Relaxed structures: PbSeO3

Films of PbSeO3 with (001) faces were cut to different thicknesses. Each has the bulk's composition, and bare surfaces. The in-plane lattice was held at the bulk's, and all atoms relaxed.

The (001) surface of PbSeO3 (P21/m), 19.2 Å film, relaxed in PBE:
30
Lattice="4.6008 0 0 0 5.6739 0 0 0 30.7955" pbc="T T F"
O 1.668 1.418 6.61
Se 4.592 1.418 6.718
O 4.311 0.09 7.842
O 4.311 2.747 7.842
Pb 2.263 4.255 7.755
O 2.21 2.951 9.939
O 2.21 5.559 9.939
Pb 4.245 1.418 10.059
Se 2.049 4.255 11.093
O 0.386 4.255 11.426
O 3.502 1.418 12.875
Se 1.835 1.418 13.199
Pb 4.278 4.255 14.164
O 1.666 0.098 14.328
O 1.666 2.739 14.328
O 4.206 2.935 16.467
O 4.206 5.576 16.467
Pb 1.593 1.418 16.632
Se 4.037 4.255 17.596
O 2.37 4.255 17.921
O 0.884 1.418 19.37
Se 3.823 1.418 19.703
Pb 1.627 4.255 20.737
O 3.662 0.115 20.857
O 3.662 2.722 20.857
Pb 3.608 1.418 23.04
O 1.561 2.927 22.953
O 1.561 5.584 22.953
Se 1.28 4.255 24.077
O 4.203 4.255 24.186
